Relaxed structures: Al8PAs3Sb4

One point defect at a time was put into Al8PAs3Sb4: Sb vacancy (site 2 of 3); F interstitial. The perfect cell has 32 atoms. Its lattice was held, and the atoms relaxed.

A neutral F interstitial in Al8PAs3Sb4 (C2), 32-atom cell, relaxed in r2SCAN (VASP):
33
Lattice="-8.3544 0 0 4.1772 -5.8739 8.3591 4.1772 5.8739 8.3591" pbc="T T T"
Al 0.115 0.115 2.043
As -6.278 -1.393 2.134
Sb -2.065 -1.394 2.164
Al -4.283 0.052 2.259
As -4.171 1.535 4.235
Al -2.023 -2.919 4.333
Sb 0 1.395 4.391
Al 2.157 2.95 4.404
Al -4.036 0.048 6.197
As -2.119 -1.467 6.319
Sb 2.176 -1.468 6.272
Al -0.075 -0.109 6.798
Al -2.278 -2.939 8.323
Al 1.965 3.02 8.32
P 4.18 -4.4 8.417
Sb 0.003 -4.349 8.417
F 0.003 -1.054 8.417
Sb 4.18 1.523 8.417
P 0.003 1.709 8.417
Al 2.284 -2.939 8.512
Al -1.959 3.02 8.514
Al 0.081 -0.109 10.037
As 2.126 -1.467 10.516
Sb -2.169 -1.468 10.563
Al 4.043 0.048 10.637
Sb 0.007 1.395 12.444
Al 6.204 2.95 12.431
Al 2.029 -2.919 12.502
As 4.178 1.535 12.6
Al 4.289 0.052 14.576
Sb 2.072 -1.394 14.67
As 6.284 -1.393 14.701
Al -0.109 0.115 14.791

A neutral F interstitial in Al8PAs3Sb4 (C2), 32-atom cell, relaxed in PBEsol (Quantum ESPRESSO):
33
Lattice="-8.331 0 0 4.1655 -5.8543 8.3374 4.1655 5.8543 8.3374" pbc="T T T"
Al 0.111 0.128 2.041
As -6.265 -1.387 2.127
Sb -2.056 -1.388 2.158
Al -4.267 0.051 2.248
As -4.161 1.535 4.22
Al -2.028 -2.91 4.317
Sb -0.004 1.376 4.392
Al 2.137 2.938 4.391
Al -4.028 0.054 6.182
As -2.112 -1.461 6.299
Sb 2.171 -1.463 6.252
Al -0.07 -0.106 6.769
Al -2.268 -2.922 8.307
Al 1.962 3.008 8.304
P 4.169 -4.379 8.396
Sb 0.003 -4.334 8.396
F 0.003 -1.086 8.396
Sb 4.169 1.518 8.396
P 0.003 1.693 8.396
Al 2.274 -2.922 8.485
Al -1.956 3.008 8.487
Al 0.076 -0.106 10.022
Sb -2.165 -1.463 10.539
As 2.119 -1.461 10.492
Al 4.034 0.054 10.609
Sb 0.01 1.376 12.399
Al -2.131 2.938 12.4
Al 2.034 -2.91 12.474
As 4.168 1.535 12.571
Al 4.274 0.051 14.543
Sb 2.062 -1.388 14.633
As 6.271 -1.387 14.664
Al -0.104 0.128 14.75
